Relaxed structures: WVS4

Superlattices of WVS4 and WHfS4 were built with (010) interfaces. Each has n planes of V and then n of Hf, and n was varied. Indices refer to the conventional cell of the ordered crystal (Cmm2). Each stands free: its atoms and lattice relaxed, so the two kinds of layer share one in-plane lattice. The two pure crystals are given unstrained, in the same structure.

W2HfVS8 (Pmm2), 1 + 1 superlattice, relaxed in r2SCAN+D3(BJ) (VASP):
{"group": "Pmm2", "cell": {"a": 3.245, "b": 12.263, "c": 5.667}, "sites": [["Hf", "1c", 0.5, 0, 0.5142], ["S", "2g", 0, 0.1329, 0.6742], ["S", "2g", 0, 0.3789, 0.1747], ["S", "2h", 0.5, 0.1247, 0.1543], ["S", "2h", 0.5, 0.3801, 0.6642], ["V", "1b", 0, 0.5, 0.5079], ["W", "1a", 0, 0, 0.9902], ["W", "1d", 0.5, 0.5, 0.9991]]}

W2HfVS8 (Pmm2), 1 + 1 superlattice, relaxed in rev-vdW-DF2 (VASP):
{"group": "Pmm2", "cell": {"a": 3.246, "b": 12.21, "c": 5.66}, "sites": [["Hf", "1c", 0.5, 0, 0.5116], ["S", "2g", 0, 0.1346, 0.6752], ["S", "2g", 0, 0.377, 0.1746], ["S", "2h", 0.5, 0.1271, 0.154], ["S", "2h", 0.5, 0.3787, 0.6637], ["V", "1b", 0, 0.5, 0.5061], ["W", "1a", 0, 0, 0.9936], ["W", "1d", 0.5, 0.5, 0.9997]]}

W2HfVS8 (Pma2), 2 + 2 superlattice, unstable to distortion according to a learned potential, relaxed in rev-vdW-DF2 (VASP):
{"group": "Pma2", "cell": {"a": 3.246, "b": 24.465, "c": 5.661}, "sites": [["Hf", "2c", 0.25, 0.8726, 0.4879], ["S", "2c", 0.25, 0.0604, 0.324], ["S", "2c", 0.25, 0.1945, 0.3236], ["S", "2c", 0.25, 0.3159, 0.8259], ["S", "2c", 0.25, 0.4386, 0.8264], ["S", "2c", 0.25, 0.5619, 0.3369], ["S", "2c", 0.25, 0.6832, 0.3375], ["S", "2c", 0.25, 0.8092, 0.8456], ["S", "2c", 0.25, 0.9363, 0.8451], ["V", "2c", 0.25, 0.3775, 0.4945], ["W", "2c", 0.25, 0.1272, 0.0053], ["W", "2c", 0.25, 0.6228, 0.0013]]}
